Orthorhombic AgCoSn2O6 from first principles

The starting structure is that of LiFeSi2O6 (C222), with Fe replaced by Co, Si replaced by Sn, and Li replaced by Ag.

Method
VASP relaxed the atoms and the lattice in PBE+U, with PBE PAW potentials (O, Co, Ag, Sn_d), a 520 eV cutoff, Gaussian smearing of 0.05 eV, U = 3.32 eV on Co d and 4×4×4 k-points along the computed cell's own vectors. r2SCAN was run once at that geometry, with no U, from the same starting spins. The spins are collinear and spin–orbit coupling is left out, so no moment has an orbital part. An atom's moment is the part within a sphere round it, so the atoms' moments needn't add up to the cell's. In a test, such moments on V to Ni lay typically 0.2 to 0.4 μB from measured ordered moments. In a test, a search of spin orders like the one below ended with antiparallel spins for three in four known antiferromagnets, and with parallel ones for seven in eight ferromagnets.

Computing times, on virtual CPUs of a shared server
Method | k-points | Work | Runs | Total CPU time
PBE+U (VASP) | 4×4×4 | 1 cell of 20 atoms, relaxed | 23 | 16 h
r2SCAN (VASP) | 4×4×4 | 1 cell of 20 atoms, fixed geometry | 1 | 95 min
A total includes any relaxation, mostly from another method's geometry, and further runs for band edges, spin states, other properties or references, whose cells and meshes can differ.

A machine-learned potential finds that the relaxed structure, once disturbed, distorts and gains about 106 meV per atom or more. The PBE+U formation energy is against the pure elements, each relaxed by the same method but with no U on Co. It includes the fitted corrections of Wang et al. (2021) that the Materials Project uses: −0.687 eV for each O and −1.638 eV for each Co. In a test on known compounds, such values lay typically 0.05 eV per atom from measured enthalpies, and over 0.18 in one case of ten. It doesn't show whether the crystal is stable against other compounds.

Structure
The crystal is orthorhombic (C222). Its 20-atom cell in POSCAR format:
AgCoSn2O6
1.0
6.1885 0 0
3.0942 -5.2466 6.2364
3.0942 -5.2466 -6.2364
O Co Ag Sn
12 2 2 4
Direct
0.4069 0.9731 0.8251
0.7949 0.3251 0.4731
0.8063 0.9437 0.4437
0.1937 0.5563 0.0563
0.2051 0.5269 0.6749
0.5931 0.1749 0.0269
0.4069 0.4731 0.3251
0.7949 0.8251 0.9731
0.8063 0.4437 0.9437
0.1937 0.0563 0.5563
0.2051 0.0269 0.1749
0.5931 0.6749 0.5269
0.5 0 0
0.5 0.5 0.5
0 0 0
0 0.5 0.5
0 0.5848 0.9152
0.5 0.9152 0.5848
0 0.0848 0.4152
0.5 0.4152 0.0848

Spin moments in μB, in the same order of atoms:
PBE+U: 0.15 −0.15 0.00 0.00 −0.15 0.15 −0.15 0.15 0.00 0.00 0.15 −0.15 3.00 −3.00 0.04 −0.04 0.00 0.00 0.00 0.00
r2SCAN: 0.16 −0.16 0.00 0.00 −0.16 0.16 −0.16 0.16 0.00 0.00 0.16 −0.16 2.96 −2.96 0.04 −0.04 0.00 0.00 0.00 0.00

Results
Net spin moment of the 20-atom cell: PBE+U gives 0.00 μB, r2SCAN gives 0.00 μB
Formation energy: PBE+U gives −1.351 eV/atom
Volume: PBE+U gives 20.25 Å³ per atom

In PBE+U the state given has antiparallel spins that cancel, and a gap at the computed k-points. Its spins started with sizes of 4 μB on Co. The cell was doubled to hold this order. The crystal was first relaxed from a start with parallel spins, and two other patterns of signs were then tried at that geometry. The lower lay 20 meV per atom of Co below the first state, so it was relaxed in its turn and is the one given. The first had parallel spins, with a net moment of 8.00 μB for this cell. An order that wasn't tried may lie lower. The relaxation kept the symmetry of the atoms and their starting spins. Any distortions of under 0.02 Å were then averaged out.